Relaxed structures: In8N5As3

One point defect at a time was put into In8N5As3: N vacancy (site 1 of 5); In vacancy (site 4 of 8); In vacancy (site 7 of 8). The perfect cell has 48 atoms. Its lattice was held, and the atoms relaxed.

In8N5As3 (P3m1), relaxed in r2SCAN:
{"group": "P3m1", "cell": {"a": 3.814, "c": 25.036}, "sites": [["As", "1a", 0, 0, 0.7834], ["As", "1b", "1/3", "2/3", 0.6309], ["As", "1b", "1/3", "2/3", 0.9368], ["In", "1a", 0, 0, 0.1517], ["In", "1a", 0, 0, 0.365], ["In", "1a", 0, 0, 0.5814], ["In", "1a", 0, 0, 0.8872], ["In", "1b", "1/3", "2/3", 0.0444], ["In", "1b", "1/3", "2/3", 0.258], ["In", "1b", "1/3", "2/3", 0.4726], ["In", "1b", "1/3", "2/3", 0.7341], ["N", "1a", 0, 0, 0.0645], ["N", "1a", 0, 0, 0.278], ["N", "1a", 0, 0, 0.4951], ["N", "1b", "1/3", "2/3", 0.1708], ["N", "1b", "1/3", "2/3", 0.386]]}

In8N5As3 (P3m1), relaxed in PBEsol:
{"group": "P3m1", "cell": {"a": 3.787, "c": 25.115}, "sites": [["As", "1a", 0, 0, 0.2161], ["As", "1c", "2/3", "1/3", 0.0624], ["As", "1c", "2/3", "1/3", 0.3688], ["In", "1a", 0, 0, 0.113], ["In", "1a", 0, 0, 0.4195], ["In", "1a", 0, 0, 0.6353], ["In", "1a", 0, 0, 0.8482], ["In", "1c", "2/3", "1/3", 0.2664], ["In", "1c", "2/3", "1/3", 0.5278], ["In", "1c", "2/3", "1/3", 0.742], ["In", "1c", "2/3", "1/3", 0.955], ["N", "1a", 0, 0, 0.505], ["N", "1a", 0, 0, 0.722], ["N", "1a", 0, 0, 0.9353], ["N", "1c", "2/3", "1/3", 0.6141], ["N", "1c", "2/3", "1/3", 0.829]]}

In8N5As3 (P3m1), relaxed in r2SCAN+SOC:
{"group": "P3m1", "cell": {"a": 3.812, "c": 25.039}, "sites": [["As", "1a", 0, 0, 0.7834], ["As", "1c", "2/3", "1/3", 0.6309], ["As", "1c", "2/3", "1/3", 0.9368], ["In", "1a", 0, 0, 0.1516], ["In", "1a", 0, 0, 0.365], ["In", "1a", 0, 0, 0.5815], ["In", "1a", 0, 0, 0.8872], ["In", "1c", "2/3", "1/3", 0.0444], ["In", "1c", "2/3", "1/3", 0.258], ["In", "1c", "2/3", "1/3", 0.4726], ["In", "1c", "2/3", "1/3", 0.734], ["N", "1a", 0, 0, 0.0644], ["N", "1a", 0, 0, 0.2781], ["N", "1a", 0, 0, 0.4951], ["N", "1c", "2/3", "1/3", 0.1709], ["N", "1c", "2/3", "1/3", 0.3861]]}

A neutral N vacancy (site 1 of 5) in In8N5As3 (P3m1), 48-atom cell, relaxed in r2SCAN:
{"group": "P31m", "cell": {"a": 6.605, "c": 25.036}, "sites": [["As", "1a", 0, 0, 0.7872], ["As", "2b", "1/3", "2/3", 0.7782], ["As", "3c", 0, 0.2904, 0.6266], ["As", "3c", 0, 0.3434, 0.936], ["In", "1a", 0, 0, 0.152], ["In", "1a", 0, 0, 0.368], ["In", "1a", 0, 0, 0.5489], ["In", "1a", 0, 0, 0.8912], ["In", "2b", "1/3", "2/3", 0.1526], ["In", "2b", "1/3", "2/3", 0.3671], ["In", "2b", "1/3", "2/3", 0.5874], ["In", "2b", "1/3", "2/3", 0.8825], ["In", "3c", 0, 0.3203, 0.7305], ["In", "3c", 0, 0.3325, 0.2596], ["In", "3c", 0, 0.3345, 0.0444], ["In", "3c", 0, 0.3582, 0.4767], ["N", "1a", 0, 0, 0.0643], ["N", "1a", 0, 0, 0.2807], ["N", "2b", "1/3", "2/3", 0.0651], ["N", "2b", "1/3", "2/3", 0.2801], ["N", "2b", "1/3", "2/3", 0.5001], ["N", "3c", 0, 0.3329, 0.1722], ["N", "3c", 0, 0.3343, 0.3895]]}

A neutral N vacancy (site 1 of 5) in In8N5As3 (P3m1), 48-atom cell, relaxed in PBEsol:
{"group": "P31m", "cell": {"a": 6.559, "c": 25.115}, "sites": [["As", "1a", 0, 0, 0.7891], ["As", "2b", "1/3", "2/3", 0.7776], ["As", "3c", 0, 0.2779, 0.6261], ["As", "3c", 0, 0.3484, 0.9367], ["In", "1a", 0, 0, 0.152], ["In", "1a", 0, 0, 0.3686], ["In", "1a", 0, 0, 0.5428], ["In", "1a", 0, 0, 0.8932], ["In", "2b", "1/3", "2/3", 0.1529], ["In", "2b", "1/3", "2/3", 0.3668], ["In", "2b", "1/3", "2/3", 0.5882], ["In", "2b", "1/3", "2/3", 0.881], ["In", "3c", 0, 0.3168, 0.7295], ["In", "3c", 0, 0.332, 0.2597], ["In", "3c", 0, 0.3348, 0.0449], ["In", "3c", 0, 0.3622, 0.4764], ["N", "1a", 0, 0, 0.0643], ["N", "1a", 0, 0, 0.2815], ["N", "2b", "1/3", "2/3", 0.0655], ["N", "2b", "1/3", "2/3", 0.28], ["N", "2b", "1/3", "2/3", 0.5014], ["N", "3c", 0, 0.3325, 0.1724], ["N", "3c", 0, 0.3353, 0.3898]]}

A neutral N vacancy (site 1 of 5) in In8N5As3 (P3m1), 48-atom cell, relaxed in r2SCAN+SOC:
{"group": "P31m", "cell": {"a": 6.603, "c": 25.039}, "sites": [["As", "1a", 0, 0, 0.7871], ["As", "2b", "1/3", "2/3", 0.7783], ["As", "3c", 0, 0.2903, 0.6266], ["As", "3c", 0, 0.3433, 0.936], ["In", "1a", 0, 0, 0.152], ["In", "1a", 0, 0, 0.368], ["In", "1a", 0, 0, 0.5488], ["In", "1a", 0, 0, 0.8912], ["In", "2b", "1/3", "2/3", 0.1526], ["In", "2b", "1/3", "2/3", 0.3671], ["In", "2b", "1/3", "2/3", 0.5873], ["In", "2b", "1/3", "2/3", 0.8825], ["In", "3c", 0, 0.3205, 0.7305], ["In", "3c", 0, 0.3325, 0.2596], ["In", "3c", 0, 0.3345, 0.0444], ["In", "3c", 0, 0.3582, 0.4767], ["N", "1a", 0, 0, 0.0643], ["N", "1a", 0, 0, 0.2808], ["N", "2b", "1/3", "2/3", 0.0651], ["N", "2b", "1/3", "2/3", 0.2801], ["N", "2b", "1/3", "2/3", 0.5001], ["N", "3c", 0, 0.3328, 0.1722], ["N", "3c", 0, 0.3343, 0.3896]]}

A neutral In vacancy (site 4 of 8) in In8N5As3 (P3m1), 48-atom cell, relaxed in r2SCAN:
{"group": "P31m", "cell": {"a": 6.605, "c": 25.036}, "sites": [["As", "1a", 0, 0, 0.6448], ["As", "1a", 0, 0, 0.936], ["As", "2b", "1/3", "2/3", 0.6338], ["As", "2b", "1/3", "2/3", 0.9318], ["As", "3c", 0, 0.7454, 0.7764], ["In", "1a", 0, 0, 0.0429], ["In", "1a", 0, 0, 0.258], ["In", "1a", 0, 0, 0.474], ["In", "2b", "1/3", "2/3", 0.041], ["In", "2b", "1/3", "2/3", 0.2582], ["In", "2b", "1/3", "2/3", 0.4755], ["In", "2b", "1/3", "2/3", 0.7414], ["In", "3c", 0, 0.6656, 0.1503], ["In", "3c", 0, 0.6661, 0.3664], ["In", "3c", 0, 0.672, 0.8797], ["In", "3c", 0, 0.6848, 0.5847], ["N", "1a", 0, 0, 0.1704], ["N", "1a", 0, 0, 0.3873], ["N", "2b", "1/3", "2/3", 0.1708], ["N", "2b", "1/3", "2/3", 0.3884], ["N", "3c", 0, 0.6654, 0.0629], ["N", "3c", 0, 0.6666, 0.2791], ["N", "3c", 0, 0.6679, 0.4975]]}

A neutral In vacancy (site 4 of 8) in In8N5As3 (P3m1), 48-atom cell, relaxed in PBEsol:
{"group": "P31m", "cell": {"a": 6.559, "c": 25.115}, "sites": [["As", "1a", 0, 0, 0.6474], ["As", "1a", 0, 0, 0.9357], ["As", "2b", "1/3", "2/3", 0.6349], ["As", "2b", "1/3", "2/3", 0.9316], ["As", "3c", 0, 0.7513, 0.7755], ["In", "1a", 0, 0, 0.0424], ["In", "1a", 0, 0, 0.2579], ["In", "1a", 0, 0, 0.4739], ["In", "2b", "1/3", "2/3", 0.0407], ["In", "2b", "1/3", "2/3", 0.2579], ["In", "2b", "1/3", "2/3", 0.4759], ["In", "2b", "1/3", "2/3", 0.742], ["In", "3c", 0, 0.6657, 0.15], ["In", "3c", 0, 0.6658, 0.3664], ["In", "3c", 0, 0.672, 0.878], ["In", "3c", 0, 0.6871, 0.5847], ["N", "1a", 0, 0, 0.1705], ["N", "1a", 0, 0, 0.3877], ["N", "2b", "1/3", "2/3", 0.1708], ["N", "2b", "1/3", "2/3", 0.3891], ["N", "3c", 0, 0.6655, 0.0626], ["N", "3c", 0, 0.6665, 0.2794], ["N", "3c", 0, 0.6686, 0.4983]]}

A neutral In vacancy (site 4 of 8) in In8N5As3 (P3m1), 48-atom cell, relaxed in r2SCAN+SOC:
{"group": "P31m", "cell": {"a": 6.603, "c": 25.039}, "sites": [["As", "1a", 0, 0, 0.6448], ["As", "1a", 0, 0, 0.936], ["As", "2b", "1/3", "2/3", 0.6339], ["As", "2b", "1/3", "2/3", 0.9318], ["As", "3c", 0, 0.7451, 0.7765], ["In", "1a", 0, 0, 0.0429], ["In", "1a", 0, 0, 0.258], ["In", "1a", 0, 0, 0.474], ["In", "2b", "1/3", "2/3", 0.041], ["In", "2b", "1/3", "2/3", 0.2582], ["In", "2b", "1/3", "2/3", 0.4755], ["In", "2b", "1/3", "2/3", 0.7414], ["In", "3c", 0, 0.6656, 0.1503], ["In", "3c", 0, 0.6661, 0.3663], ["In", "3c", 0, 0.6719, 0.8797], ["In", "3c", 0, 0.6848, 0.5847], ["N", "1a", 0, 0, 0.1704], ["N", "1a", 0, 0, 0.3873], ["N", "2b", "1/3", "2/3", 0.1708], ["N", "2b", "1/3", "2/3", 0.3884], ["N", "3c", 0, 0.6654, 0.0628], ["N", "3c", 0, 0.6666, 0.2791], ["N", "3c", 0, 0.6679, 0.4975]]}

A neutral In vacancy (site 7 of 8) in In8N5As3 (P3m1), 48-atom cell, relaxed in r2SCAN:
{"group": "P31m", "cell": {"a": 6.605, "c": 25.036}, "sites": [["As", "1a", 0, 0, 0.7977], ["As", "2b", "1/3", "2/3", 0.7704], ["As", "3c", 0, 0.3273, 0.6272], ["As", "3c", 0, 0.4079, 0.9424], ["In", "1a", 0, 0, 0.3618], ["In", "1a", 0, 0, 0.5739], ["In", "1a", 0, 0, 0.9622], ["In", "2b", "1/3", "2/3", 0.1594], ["In", "2b", "1/3", "2/3", 0.3572], ["In", "2b", "1/3", "2/3", 0.5783], ["In", "2b", "1/3", "2/3", 0.8732], ["In", "3c", 0, 0.2952, 0.7311], ["In", "3c", 0, 0.3186, 0.2497], ["In", "3c", 0, 0.3255, 0.0731], ["In", "3c", 0, 0.3371, 0.4673], ["N", "1a", 0, 0, 0.0492], ["N", "1a", 0, 0, 0.2764], ["N", "1a", 0, 0, 0.4884], ["N", "2b", "1/3", "2/3", 0.0702], ["N", "2b", "1/3", "2/3", 0.2712], ["N", "2b", "1/3", "2/3", 0.4923], ["N", "3c", 0, 0.3358, 0.3818], ["N", "3c", 0, 0.357, 0.1653]]}

A neutral In vacancy (site 7 of 8) in In8N5As3 (P3m1), 48-atom cell, relaxed in PBEsol:
{"group": "P31m", "cell": {"a": 6.559, "c": 25.115}, "sites": [["As", "1a", 0, 0, 0.8021], ["As", "2b", "1/3", "2/3", 0.7699], ["As", "3c", 0, 0.3257, 0.6283], ["As", "3c", 0, 0.4168, 0.9437], ["In", "1a", 0, 0, 0.3614], ["In", "1a", 0, 0, 0.5729], ["In", "1a", 0, 0, 0.9614], ["In", "2b", "1/3", "2/3", 0.1589], ["In", "2b", "1/3", "2/3", 0.3569], ["In", "2b", "1/3", "2/3", 0.578], ["In", "2b", "1/3", "2/3", 0.8724], ["In", "3c", 0, 0.2885, 0.7319], ["In", "3c", 0, 0.3192, 0.2493], ["In", "3c", 0, 0.3242, 0.0728], ["In", "3c", 0, 0.3373, 0.4671], ["N", "1a", 0, 0, 0.0484], ["N", "1a", 0, 0, 0.2762], ["N", "1a", 0, 0, 0.4882], ["N", "2b", "1/3", "2/3", 0.0695], ["N", "2b", "1/3", "2/3", 0.2711], ["N", "2b", "1/3", "2/3", 0.4927], ["N", "3c", 0, 0.3359, 0.3818], ["N", "3c", 0, 0.354, 0.1648]]}

A neutral In vacancy (site 7 of 8) in In8N5As3 (P3m1), 48-atom cell, relaxed in r2SCAN+SOC:
{"group": "P31m", "cell": {"a": 6.603, "c": 25.039}, "sites": [["As", "1a", 0, 0, 0.7977], ["As", "2b", "1/3", "2/3", 0.7705], ["As", "3c", 0, 0.3274, 0.6272], ["As", "3c", 0, 0.4074, 0.9424], ["In", "1a", 0, 0, 0.3618], ["In", "1a", 0, 0, 0.574], ["In", "1a", 0, 0, 0.9621], ["In", "2b", "1/3", "2/3", 0.1594], ["In", "2b", "1/3", "2/3", 0.3572], ["In", "2b", "1/3", "2/3", 0.5783], ["In", "2b", "1/3", "2/3", 0.8732], ["In", "3c", 0, 0.2953, 0.7311], ["In", "3c", 0, 0.3187, 0.2497], ["In", "3c", 0, 0.3255, 0.073], ["In", "3c", 0, 0.337, 0.4674], ["N", "1a", 0, 0, 0.0492], ["N", "1a", 0, 0, 0.2764], ["N", "1a", 0, 0, 0.4885], ["N", "2b", "1/3", "2/3", 0.0702], ["N", "2b", "1/3", "2/3", 0.2713], ["N", "2b", "1/3", "2/3", 0.4924], ["N", "3c", 0, 0.3357, 0.3818], ["N", "3c", 0, 0.3569, 0.1654]]}
